Relaxed structures: HfPtSi2

Biaxial strain was applied to HfPtSi2 in the (100) plane. Positive strain is tensile. Indices refer to the conventional cell of the ordered crystal (Pmn21). The atoms and the rest of the lattice relaxed, so that the only stress is the imposed one.

HfPtSi2 (Pmn21), -3% biaxial strain in the (100) plane, relaxed in PBE (VASP):
{"group": "Pmn2_1", "cell": {"a": 4.254, "b": 5.597, "c": 5.134}, "sites": [["Hf", "2a", 0, 0.9063, 0.8671], ["Pt", "2a", 0, 0.3932, 0.6351], ["Si", "2a", 0, 0.3506, 0.133], ["Si", "2a", 0, 0.7717, 0.3647]]}

HfPtSi2 (Pmn21), -1.5% biaxial strain in the (100) plane, relaxed in PBE (VASP):
{"group": "Pmn2_1", "cell": {"a": 4.177, "b": 5.683, "c": 5.213}, "sites": [["Hf", "2a", 0, 0.9084, 0.8658], ["Pt", "2a", 0, 0.3937, 0.6363], ["Si", "2a", 0, 0.3488, 0.1348], ["Si", "2a", 0, 0.7693, 0.3631]]}

HfPtSi2 (Pmn21), +1.5% biaxial strain in the (100) plane, relaxed in PBE (VASP):
{"group": "Pmn2_1", "cell": {"a": 4.038, "b": 5.856, "c": 5.372}, "sites": [["Hf", "2a", 0, 0.9133, 0.865], ["Pt", "2a", 0, 0.3934, 0.6353], ["Si", "2a", 0, 0.3456, 0.1395], ["Si", "2a", 0, 0.7659, 0.3602]]}

HfPtSi2 (Pmn21), +3% biaxial strain in the (100) plane, relaxed in PBE (VASP):
{"group": "Pmn2_1", "cell": {"a": 3.989, "b": 5.943, "c": 5.451}, "sites": [["Hf", "2a", 0, 0.8891, 0.8504], ["Pt", "2a", 0, 0.3764, 0.6659], ["Si", "2a", 0, 0.367, 0.1316], ["Si", "2a", 0, 0.7961, 0.3521]]}

HfPtSi2 (Pmn21), +3% biaxial strain in the (100) plane, other dimensions held, relaxed in PBE (VASP):
{"group": "Pmn2_1", "cell": {"a": 4.106, "b": 5.943, "c": 5.451}, "sites": [["Hf", "2a", 0, 0.8855, 0.8467], ["Pt", "2a", 0, 0.3753, 0.6714], ["Si", "2a", 0, 0.3737, 0.1341], ["Si", "2a", 0, 0.7995, 0.3478]]}
